Relaxed structures: Nb4Al2CN

In Nb4Al2CN, one Nb atom in 16 (next to 3 C) was replaced by Ti, Ta or Bi. All runs used one cell of 32 atoms, in which the atoms and the lattice relaxed.

Nb4Al2CN (P-3m1), relaxed in r2SCAN (VASP):
{"group": "P-3m1", "cell": {"a": 3.044, "c": 14.189}, "sites": [["Al", "2d", "1/3", "2/3", 0.7491], ["C", "1b", 0, 0, 0.5], ["N", "1a", 0, 0, 0], ["Nb", "2d", "1/3", "2/3", 0.0941], ["Nb", "2d", "1/3", "2/3", 0.4104]]}

Nb4Al2CN (P-3m1), relaxed in PBEsol (VASP):
{"group": "P-3m1", "cell": {"a": 3.059, "c": 13.899}, "sites": [["Al", "2d", "1/3", "2/3", 0.2495], ["C", "1b", 0, 0, 0.5], ["N", "1a", 0, 0, 0], ["Nb", "2d", "1/3", "2/3", 0.5896], ["Nb", "2d", "1/3", "2/3", 0.9103]]}

Ti substituting for Nb (next to 3 C) in Nb4Al2CN (P-3m1), 1 in 16, relaxed in r2SCAN (VASP):
{"group": "P3m1", "cell": {"a": 6.074, "c": 14.186}, "sites": [["Al", "1a", 0, 0, 0.251], ["Al", "1b", "1/3", "2/3", 0.7483], ["Al", "3d", 0.0004, 0.5002, 0.2512], ["Al", "3d", 0.3289, 0.1645, 0.7483], ["C", "1c", "2/3", "1/3", 0.5004], ["C", "3d", 0.1653, 0.3306, 0.5017], ["N", "1c", "2/3", "1/3", 0.9998], ["N", "3d", 0.1668, 0.3335, 0.9998], ["Nb", "1a", 0, 0, 0.9053], ["Nb", "1b", "1/3", "2/3", 0.0942], ["Nb", "1b", "1/3", "2/3", 0.4108], ["Nb", "3d", 0, 0.5, 0.9053], ["Nb", "3d", 0.0007, 0.5003, 0.5899], ["Nb", "3d", 0.3329, 0.1665, 0.4109], ["Nb", "3d", 0.3334, 0.1667, 0.0942], ["Ti", "1a", 0, 0, 0.5867]]}

Ti substituting for Nb (next to 3 C) in Nb4Al2CN (P-3m1), 1 in 16, relaxed in PBEsol (VASP):
{"group": "P3m1", "cell": {"a": 6.104, "c": 13.896}, "sites": [["Al", "1a", 0, 0, 0.2496], ["Al", "1b", "1/3", "2/3", 0.7499], ["Al", "3d", 0.0003, 0.5002, 0.2497], ["Al", "3d", 0.3289, 0.1644, 0.7497], ["C", "1c", "2/3", "1/3", 0.5005], ["C", "3d", 0.1652, 0.3303, 0.5015], ["N", "1c", "2/3", "1/3", 0.9997], ["N", "3d", 0.1667, 0.3335, 0.9998], ["Nb", "1a", 0, 0, 0.9099], ["Nb", "1b", "1/3", "2/3", 0.0898], ["Nb", "1b", "1/3", "2/3", 0.4107], ["Nb", "3d", 0, 0.5, 0.9098], ["Nb", "3d", 0.0007, 0.5004, 0.59], ["Nb", "3d", 0.3329, 0.1665, 0.4108], ["Nb", "3d", 0.3335, 0.1667, 0.0898], ["Ti", "1a", 0, 0, 0.5868]]}

Ta substituting for Nb (next to 3 C) in Nb4Al2CN (P-3m1), 1 in 16, relaxed in r2SCAN (VASP):
{"group": "P3m1", "cell": {"a": 6.085, "c": 14.188}, "sites": [["Al", "1a", 0, 0, 0.2509], ["Al", "1b", "1/3", "2/3", 0.749], ["Al", "3d", 0.0005, 0.5003, 0.2509], ["Al", "3d", 0.3325, 0.1662, 0.749], ["C", "1c", "2/3", "1/3", 0.5], ["C", "3d", 0.166, 0.3321, 0.5003], ["N", "1c", "2/3", "1/3", 0.9999], ["N", "3d", 0.1667, 0.3334, 0.9999], ["Nb", "1a", 0, 0, 0.9059], ["Nb", "1b", "1/3", "2/3", 0.0939], ["Nb", "1b", "1/3", "2/3", 0.4109], ["Nb", "3d", 0, 0.5, 0.9057], ["Nb", "3d", 0.3334, 0.1667, 0.0941], ["Nb", "3d", 0.3336, 0.1668, 0.4103], ["Nb", "3d", 0.5001, 0.0002, 0.5899], ["Ta", "1a", 0, 0, 0.5889]]}

Ta substituting for Nb (next to 3 C) in Nb4Al2CN (P-3m1), 1 in 16, relaxed in PBEsol (VASP):
{"group": "P3m1", "cell": {"a": 6.116, "c": 13.901}, "sites": [["Al", "1a", 0, 0, 0.2494], ["Al", "1b", "1/3", "2/3", 0.7505], ["Al", "3d", 0.0005, 0.5002, 0.2495], ["Al", "3d", 0.3328, 0.1664, 0.7505], ["C", "1c", "2/3", "1/3", 0.5], ["C", "3d", 0.1662, 0.3323, 0.5002], ["N", "1c", "2/3", "1/3", 0.9999], ["N", "3d", 0.1667, 0.3334, 0.9999], ["Nb", "1a", 0, 0, 0.9104], ["Nb", "1b", "1/3", "2/3", 0.0895], ["Nb", "1b", "1/3", "2/3", 0.4109], ["Nb", "3d", 0, 0.5, 0.9102], ["Nb", "3d", 0.3334, 0.1667, 0.0896], ["Nb", "3d", 0.3336, 0.1668, 0.4103], ["Nb", "3d", 0.5001, 0.0001, 0.5899], ["Ta", "1a", 0, 0, 0.5892]]}

Bi substituting for Nb (next to 3 C) in Nb4Al2CN (P-3m1), 1 in 16, relaxed in r2SCAN (VASP):
{"group": "P3m1", "cell": {"a": 6.122, "c": 14.426}, "sites": [["Al", "1a", 0, 0, 0.2479], ["Al", "1b", "1/3", "2/3", 0.7498], ["Al", "3d", 0.3738, 0.1869, 0.7627], ["Al", "3d", 0.5026, 0.0052, 0.2473], ["Bi", "1a", 0, 0, 0.6335], ["C", "1c", "2/3", "1/3", 0.494], ["C", "3d", 0.1704, 0.3407, 0.4902], ["N", "1c", "2/3", "1/3", 0.0029], ["N", "3d", 0.1643, 0.3286, 0.002], ["Nb", "1a", 0, 0, 0.9042], ["Nb", "1b", "1/3", "2/3", 0.0948], ["Nb", "1b", "1/3", "2/3", 0.3976], ["Nb", "3d", 0.0032, 0.5016, 0.9132], ["Nb", "3d", 0.0097, 0.5048, 0.5775], ["Nb", "3d", 0.3324, 0.1662, 0.4057], ["Nb", "3d", 0.3324, 0.1662, 0.0932]]}

Bi substituting for Nb (next to 3 C) in Nb4Al2CN (P-3m1), 1 in 16, relaxed in PBEsol (VASP):
{"group": "P3m1", "cell": {"a": 6.162, "c": 14.091}, "sites": [["Al", "1a", 0, 0, 0.2469], ["Al", "1b", "1/3", "2/3", 0.7498], ["Al", "3d", 0.3735, 0.1867, 0.763], ["Al", "3d", 0.5024, 0.0049, 0.2461], ["Bi", "1a", 0, 0, 0.6296], ["C", "1c", "2/3", "1/3", 0.4947], ["C", "3d", 0.1703, 0.3405, 0.4912], ["N", "1c", "2/3", "1/3", 0.0025], ["N", "3d", 0.1634, 0.3268, 0.0019], ["Nb", "1a", 0, 0, 0.9081], ["Nb", "1b", "1/3", "2/3", 0.0898], ["Nb", "1b", "1/3", "2/3", 0.3983], ["Nb", "3d", 0.0027, 0.5013, 0.9176], ["Nb", "3d", 0.0086, 0.5043, 0.5787], ["Nb", "3d", 0.3323, 0.1661, 0.4062], ["Nb", "3d", 0.333, 0.1665, 0.0888]]}
